Relaxed structures: AuCuSeS3

The amount of Ga in AuCuSeS3 was varied, by putting it in place of one Se atom in cells of 48 and 24 atoms. In each cell the atoms and the lattice relaxed.

AuCuSeS3 (P21/m), relaxed in r2SCAN:
{"group": "P2_1/m", "cell": {"a": 4.627, "b": 6.935, "c": 7.744, "beta": 96.62}, "sites": [["Au", "2a", 0, 0, 0], ["Cu", "2e", 0.433, 0.25, 0.3501], ["S", "2e", 0.4083, 0.75, 0.3606], ["S", "4f", 0.1276, 0.5137, 0.307], ["Se", "2e", 0.353, 0.75, 0.9234]]}

AuCuSeS3 (P21/m), relaxed in HISS:
{"group": "P2_1/m", "cell": {"a": 4.659, "b": 6.972, "c": 7.724, "beta": 96.94}, "sites": [["Au", "2a", 0, 0, 0], ["Cu", "2e", 0.4362, 0.25, 0.3524], ["S", "2e", 0.4038, 0.75, 0.3515], ["S", "4f", 0.1308, 0.519, 0.3031], ["Se", "2e", 0.3358, 0.75, 0.9217]]}

Ga substituting for Se in AuCuSeS3 (P21/m), 12.5% Ga, spin-polarized, relaxed in r2SCAN (doubtful: the cells may differ in a second way, such as a distortion that only some of them made, so their differences needn't come from the stated change):
48
Lattice="-0.9618 6.9585 7.7255 -0.9618 -6.9585 7.7255 8.1974 0 7.7104" pbc="T T T"
S 0.243 -0.132 2.346
Cu 1.973 -1.719 5.03
S 2.078 1.74 5.053
S 3.354 0.099 5.389
Se 0.769 -1.709 7.149
Au -0.895 -3.5 7.686
Au 3.582 -3.421 7.74
Au 3.663 0.008 7.745
Se 1.95 1.74 8.368
S 3.812 -3.417 10.093
S -0.719 -3.347 10.072
S -0.686 -0.097 10.09
S 3.945 -0.105 10.101
S -0.686 3.576 10.09
S 3.945 3.585 10.101
Cu 0.656 1.74 10.447
Cu 5.349 1.74 10.367
S 5.107 -1.803 10.521
S 0.563 -1.728 10.531
S 0.563 5.208 10.531
Cu 0.233 -5.219 10.764
S 5.816 -5.219 12.579
S 5.722 1.74 12.625
Cu 5.616 -1.771 12.728
S 1.1 1.74 12.72
Cu 5.616 5.25 12.728
Cu 1.011 -1.76 12.755
S 7.058 -3.588 13.014
S 2.392 -3.578 13.115
S 2.358 0.083 13.124
S 6.956 0.095 13.068
S 2.358 3.396 13.124
S 6.956 3.385 13.068
Se -0.193 -1.77 14.874
Se 4.478 -1.833 14.857
Se 4.478 5.312 14.857
Au -1.856 0.02 15.411
Au 7.234 0.005 15.435
Au 7.234 3.475 15.435
Au 2.701 -3.487 15.471
Au 2.62 -0.058 15.466
Ga 0.802 1.74 15.543
Se 5.566 -5.219 15.952
Se 5.514 1.74 15.993
S 2.85 -0.062 17.819
Cu 4.259 1.74 18.088
S 4.146 -1.677 18.247
S 6.096 0.109 20.739

Ga substituting for Se in AuCuSeS3 (P21/m), 12.5% Ga, spin-polarized, relaxed in PBEsol (doubtful: the cells may differ in a second way, such as a distortion that only some of them made, so their differences needn't come from the stated change):
48
Lattice="-0.8854 6.8999 7.6827 -0.8854 -6.8999 7.6827 7.8392 0 7.7041" pbc="T T T"
S 0.194 -0.112 2.335
Cu 1.937 -1.709 4.965
S 2.048 1.725 5.016
S 3.326 0.073 5.367
Se 0.86 -1.69 7.129
Au -0.811 -3.477 7.636
Au 3.426 -3.421 7.737
Au -0.885 0.009 7.681
Au 3.514 -0.001 7.725
Au -0.885 3.441 7.681
Se 6.152 1.725 8.195
Se 1.79 1.725 8.286
S -0.691 -3.338 10.018
S -0.689 -0.081 10.041
S -0.689 3.531 10.041
S 3.573 -3.411 10.084
S 3.693 -0.081 10.08
S 3.693 3.531 10.08
Cu 0.655 1.725 10.428
Cu 5.103 1.725 10.377
S 4.866 -1.785 10.51
S 0.597 -1.705 10.468
S 0.597 5.155 10.468
Cu 0.298 -5.175 10.702
S 5.593 -5.175 12.541
Cu 1.052 -1.741 12.648
S 1.115 1.725 12.633
S 5.503 1.725 12.584
Cu 5.408 -1.745 12.667
Cu 5.408 5.195 12.667
S 2.44 -3.523 13.05
S 6.848 -3.535 12.959
S 6.756 0.078 13.022
S 6.756 3.372 13.022
S 2.385 0.071 13.074
S 2.385 3.379 13.074
Se -0.025 -1.76 14.812
Se 4.41 -1.792 14.854
Se 4.41 5.242 14.854
Au -1.696 0.027 15.319
Au 2.629 -3.449 15.408
Au 2.541 -0.029 15.42
Ga 0.651 1.725 15.398
Se 5.211 1.725 15.908
S 2.687 -0.039 17.766
Cu 4.113 1.725 18.062
S 3.981 -1.665 18.193
S 5.962 0.085 20.641

Ga substituting for Se in AuCuSeS3 (P21/m), 12.5% Ga, spin-polarized, relaxed in HSE06 (doubtful: the cells may differ in a second way, such as a distortion that only some of them made, so their differences needn't come from the stated change):
48
Lattice="-1.0312 6.9994 7.7344 -1.0312 -6.9994 7.7344 8.3706 0 7.6671" pbc="T T T"
S 0.221 -0.157 2.332
Cu 1.93 -1.729 5.048
S 2.066 1.75 5.111
S 3.339 0.128 5.388
Se 5.467 -1.62 7.065
Se 0.66 -1.733 7.163
Se 0.66 5.233 7.163
Au -0.993 -3.506 7.709
Au 3.69 -3.409 7.692
Au -1.03 -0.001 7.739
Au 3.715 0.018 7.718
Au -1.03 3.501 7.739
Au 3.715 3.481 7.718
Se 2.044 1.75 8.386
S 3.952 -3.402 10.035
S -0.811 -3.343 10.067
S -0.746 -0.119 10.084
S 4.042 -0.131 10.052
S -0.746 3.618 10.084
S 4.042 3.631 10.052
Cu 5.463 1.75 10.341
S 5.223 -1.801 10.424
Cu 0.619 1.75 10.428
S 0.471 -1.753 10.499
S 0.471 5.253 10.499
Cu 0.124 -5.25 10.8
S 5.919 -5.25 12.615
Cu 5.669 -1.785 12.69
S 5.818 1.75 12.657
Cu 5.669 5.284 12.69
Cu 0.899 -1.771 12.782
S 1.06 1.75 12.778
S 7.151 -3.631 13.022
S 2.308 -3.628 13.122
S 2.303 0.1 13.112
S 7.041 0.118 13.065
S 2.303 3.4 13.112
S 7.041 3.382 13.065
Se 4.436 -1.88 14.799
Au 2.659 -0.091 15.426
Au -2.024 0.006 15.444
Ga 0.914 1.75 15.548
Se 5.698 -5.25 15.936
Se 5.671 1.75 15.977
S 2.92 -0.097 17.77
Cu 4.331 1.75 18.068
S 4.192 -1.699 18.158
S 6.119 0.131 20.757

Ga substituting for Se in AuCuSeS3 (P21/m), 12.5% Ga, spin-polarized, relaxed in HISS (doubtful: the cells may differ in a second way, such as a distortion that only some of them made, so their differences needn't come from the stated change):
48
Lattice="-0.9982 6.9921 7.6984 -0.9982 -6.9921 7.6984 8.3121 0 7.659" pbc="T T T"
S 0.224 -0.168 2.315
Cu 1.939 -1.726 5.013
S 2.079 1.748 5.098
S 3.336 0.141 5.378
Se 0.67 -1.728 7.131
Se 5.437 -1.617 7.058
Se 0.67 5.224 7.131
Au -0.962 -3.498 7.672
Au 3.68 -3.402 7.664
Au 3.701 0.019 7.695
Au 3.701 3.477 7.695
Se 2.047 1.748 8.352
S 3.927 -3.385 10
S -0.774 -3.328 10.013
S -0.719 -0.132 10.033
S 4.02 -0.145 10.015
S -0.719 3.628 10.033
S 4.02 3.641 10.015
Cu 5.43 1.748 10.33
S 0.488 -1.751 10.44
S 5.188 -1.797 10.387
Cu 0.637 1.748 10.404
S 0.488 5.247 10.44
Cu 0.144 -5.244 10.767
S 5.913 -5.244 12.591
Cu 5.65 -1.781 12.64
S 5.809 1.748 12.632
Cu 5.65 5.277 12.64
Cu 0.941 -1.77 12.712
S 1.101 1.748 12.739
S 7.13 -3.64 12.993
S 7.02 0.132 13.035
S 7.02 3.364 13.035
S 2.338 -3.638 13.077
S 2.33 0.114 13.062
S 2.33 3.382 13.062
Se 4.439 -1.879 14.756
Au 2.681 -0.094 15.363
Au -1.96 0.002 15.37
Au 7.312 0.001 15.362
Au 7.312 3.495 15.362
Ga 0.98 1.748 15.511
Se 5.696 -5.244 15.885
Se 5.662 1.748 15.93
S 2.929 -0.111 17.698
Cu 4.321 1.748 18.027
S 4.189 -1.699 18.086
S 6.132 0.144 20.692

Ga substituting for Se in AuCuSeS3 (P21/m), 25% Ga, relaxed in r2SCAN:
24
Lattice="-4.641 6.9408 0.0284 -4.641 -6.9408 0.0284 3.6331 0 7.6718" pbc="T T T"
Se -1.764 1.735 0.566
Ga -6.228 1.735 0.876
S 0.227 -0.117 2.337
S -4.414 -3.354 2.365
S -4.391 -0.085 2.373
S -4.391 3.555 2.373
Cu -3.151 -5.206 2.721
Cu -3.006 1.735 2.684
S -3.15 -1.736 2.811
S -3.15 5.206 2.811
S -2.568 -5.206 4.925
S -2.493 1.735 4.917
Cu -2.652 -1.709 5.019
Cu -2.652 5.179 5.019
S -1.31 -3.57 5.32
S -5.951 0.1 5.348
S -1.236 0.103 5.34
S -1.236 3.367 5.34
Se 0.823 -1.897 7.097
Se -3.818 -1.573 7.125
Au -1.02 -6.918 7.674
Au -1.02 -3.494 7.674
Au -0.984 -0.051 7.684
Au -0.984 3.521 7.684

Ga substituting for Se in AuCuSeS3 (P21/m), 25% Ga, relaxed in PBEsol:
24
Lattice="-4.391 6.8717 0.0298 -4.391 -6.8717 0.0298 3.4349 0 7.654" pbc="T T T"
Se -1.784 1.718 0.509
Ga -6.09 1.718 0.765
S 0.1 -0.102 2.346
S -4.291 -3.334 2.376
S -4.257 -0.056 2.368
S -4.257 3.492 2.368
Cu -2.849 1.718 2.7
Cu -3.049 -5.154 2.791
S -3.014 -1.711 2.829
S -3.014 5.147 2.829
S -2.392 -5.154 4.915
S -2.321 1.718 4.877
Cu -2.483 -1.704 4.986
Cu -2.483 5.14 4.986
S -1.12 -3.517 5.307
S -5.511 0.081 5.337
S -1.059 0.079 5.311
S -1.059 3.357 5.311
Se 0.903 -1.866 7.139
Se -3.488 -1.57 7.169
Au -0.951 -6.844 7.665
Au -0.951 -3.463 7.665
Au -0.938 -0.048 7.66
Au -0.938 3.484 7.66

Ga substituting for Se in AuCuSeS3 (P21/m), 25% Ga, relaxed in HSE06:
24
Lattice="-4.6899 6.9812 0.051 -4.6899 -6.9812 0.051 3.634 0 7.6845" pbc="T T T"
Se -1.718 1.745 0.578
Ga -6.279 1.745 0.9
S 0.227 -0.14 2.318
S -4.463 -3.35 2.369
S -4.432 -0.111 2.378
S -4.432 3.601 2.378
Cu -3.032 1.745 2.707
Cu -3.21 -5.236 2.78
S -3.21 -1.747 2.793
S -3.21 5.237 2.793
S -2.605 -5.236 5.013
S -2.526 1.745 4.999
Cu -2.739 -1.71 5.052
Cu -2.739 5.201 5.052
S -1.36 -3.612 5.372
S -6.049 0.121 5.423
S -1.286 0.122 5.383
S -1.286 3.369 5.383
Se 0.764 -1.93 7.126
Se -3.926 -1.561 7.177
Au -1.063 -6.957 7.706
Au -1.063 -3.514 7.706
Au -1.021 -0.075 7.711
Au -1.021 3.566 7.711
